Relaxed structures: Hf3In2

Hydrostatic pressure was applied to Hf3In2. The atoms and the lattice relaxed at each pressure.

Hf3In2 (R-3m), unstable to distortion according to a learned potential, relaxed in AM05 (Quantum ESPRESSO):
{"group": "R-3m", "cell": {"a": 4.904, "c": 15.215}, "sites": [["Hf", "3a", 0, 0, 0], ["Hf", "6c", 0, 0, 0.2033], ["In", "6c", 0, 0, 0.4054]]}

Hf3In2 (R-3m), unstable to distortion according to a learned potential, relaxed in rSCAN (VASP):
{"group": "R-3m", "cell": {"a": 4.94, "c": 15.298}, "sites": [["Hf", "3a", 0, 0, 0], ["Hf", "6c", 0, 0, 0.2033], ["In", "6c", 0, 0, 0.4056]]}

Hf3In2 (R-3m), unstable to distortion according to a learned potential, relaxed in SCAN+rVV10 (VASP):
{"group": "R-3m", "cell": {"a": 4.898, "c": 15.167}, "sites": [["Hf", "3a", 0, 0, 0], ["Hf", "6c", 0, 0, 0.2033], ["In", "6c", 0, 0, 0.4061]]}

Hf3In2 (R-3m), unstable to distortion according to a learned potential, relaxed in LDA (SIESTA):
{"group": "R-3m", "cell": {"a": 4.848, "c": 15.058}, "sites": [["Hf", "3a", 0, 0, 0], ["Hf", "6c", 0, 0, 0.2027], ["In", "6c", 0, 0, 0.4052]]}

Hf3In2 (R-3m), at 0.5 GPa, relaxed in r2SCAN (VASP):
{"group": "R-3m", "cell": {"a": 4.937, "c": 15.276}, "sites": [["Hf", "3a", 0, 0, 0], ["Hf", "6c", 0, 0, 0.2034], ["In", "6c", 0, 0, 0.4056]]}

Hf3In2 (R-3m), at 0.5 GPa, relaxed in PBEsol (VASP):
{"group": "R-3m", "cell": {"a": 4.893, "c": 15.189}, "sites": [["Hf", "3a", 0, 0, 0], ["Hf", "6c", 0, 0, 0.203], ["In", "6c", 0, 0, 0.4052]]}

Hf3In2 (R-3m), at 0.5 GPa, relaxed in rSCAN (VASP):
{"group": "R-3m", "cell": {"a": 4.933, "c": 15.275}, "sites": [["Hf", "3a", 0, 0, 0], ["Hf", "6c", 0, 0, 0.2033], ["In", "6c", 0, 0, 0.4055]]}

Hf3In2 (R-3m), at 0.5 GPa, relaxed in LDA (SIESTA):
{"group": "R-3m", "cell": {"a": 4.842, "c": 15.037}, "sites": [["Hf", "3a", 0, 0, 0], ["Hf", "6c", 0, 0, 0.2027], ["In", "6c", 0, 0, 0.4052]]}

Hf3In2 (R-3m), at 1 GPa, relaxed in r2SCAN (VASP):
{"group": "R-3m", "cell": {"a": 4.93, "c": 15.252}, "sites": [["Hf", "3a", 0, 0, 0], ["Hf", "6c", 0, 0, 0.2035], ["In", "6c", 0, 0, 0.4056]]}

Hf3In2 (R-3m), at 1 GPa, relaxed in PBEsol (VASP):
{"group": "R-3m", "cell": {"a": 4.886, "c": 15.166}, "sites": [["Hf", "3a", 0, 0, 0], ["Hf", "6c", 0, 0, 0.203], ["In", "6c", 0, 0, 0.4052]]}

Hf3In2 (R-3m), at 1 GPa, relaxed in rSCAN (VASP):
{"group": "R-3m", "cell": {"a": 4.926, "c": 15.251}, "sites": [["Hf", "3a", 0, 0, 0], ["Hf", "6c", 0, 0, 0.2033], ["In", "6c", 0, 0, 0.4055]]}

Hf3In2 (R-3m), at 1 GPa, relaxed in LDA (SIESTA):
{"group": "R-3m", "cell": {"a": 4.836, "c": 15.016}, "sites": [["Hf", "3a", 0, 0, 0], ["Hf", "6c", 0, 0, 0.2027], ["In", "6c", 0, 0, 0.4052]]}

Hf3In2 (R-3m), at 2 GPa, relaxed in r2SCAN (VASP):
{"group": "R-3m", "cell": {"a": 4.917, "c": 15.208}, "sites": [["Hf", "3a", 0, 0, 0], ["Hf", "6c", 0, 0, 0.2035], ["In", "6c", 0, 0, 0.4056]]}

Hf3In2 (R-3m), at 2 GPa, relaxed in PBEsol (VASP):
{"group": "R-3m", "cell": {"a": 4.873, "c": 15.121}, "sites": [["Hf", "3a", 0, 0, 0], ["Hf", "6c", 0, 0, 0.2031], ["In", "6c", 0, 0, 0.4052]]}

Hf3In2 (R-3m), at 2 GPa, relaxed in AM05 (Quantum ESPRESSO):
{"group": "R-3m", "cell": {"a": 4.877, "c": 15.122}, "sites": [["Hf", "3a", 0, 0, 0], ["Hf", "6c", 0, 0, 0.2034], ["In", "6c", 0, 0, 0.4054]]}

Hf3In2 (R-3m), at 2 GPa, relaxed in rSCAN (VASP):
{"group": "R-3m", "cell": {"a": 4.913, "c": 15.206}, "sites": [["Hf", "3a", 0, 0, 0], ["Hf", "6c", 0, 0, 0.2034], ["In", "6c", 0, 0, 0.4055]]}

Hf3In2 (R-3m), at 2 GPa, relaxed in SCAN+rVV10 (VASP):
{"group": "R-3m", "cell": {"a": 4.873, "c": 15.072}, "sites": [["Hf", "3a", 0, 0, 0], ["Hf", "6c", 0, 0, 0.2035], ["In", "6c", 0, 0, 0.4062]]}
